Relaxed structures: WSeTe

Sheets with different numbers of (0001) layers were taken from layered WSeTe, stacked as in the bulk. Indices refer to the conventional cell of the ordered crystal (P-3m1). Each sheet stands free in vacuum, and its atoms and in-plane lattice relaxed.

A sheet of WSeTe (P-3m1), 1 layer, relaxed in rVV10:
3
Lattice="3.4685 0 0 -1.7343 3.0038 0 0 0 16.5313" pbc="T T F"
Te 1.734 1.001 6.5
W 0 2.003 8.39
Se 1.734 1.001 10.032

A sheet of WSeTe (P-3m1), 2 layers, relaxed in rVV10:
6
Lattice="3.4706 0 0 -1.7353 3.0057 0 0 0 23.217" pbc="T T F"
Te 1.735 1.002 6.495
W 0 2.004 8.383
Se 1.735 1.002 10.026
Se 0 2.004 13.191
W 1.735 1.002 14.834
Te 0 2.004 16.722

A sheet of WSeTe (P-3m1), 3 layers, relaxed in rVV10:
9
Lattice="3.4714 0 0 -1.7357 3.0063 0 0 0 30.2747" pbc="T T F"
Te 1.736 1.002 6.495
W 0 2.004 8.383
Se 1.736 1.002 10.025
Se 0 2.004 13.185
W 1.736 1.002 14.827
Te 0 2.004 16.717
Te 1.736 1.002 20.249
W 0 2.004 22.14
Se 1.736 1.002 23.781
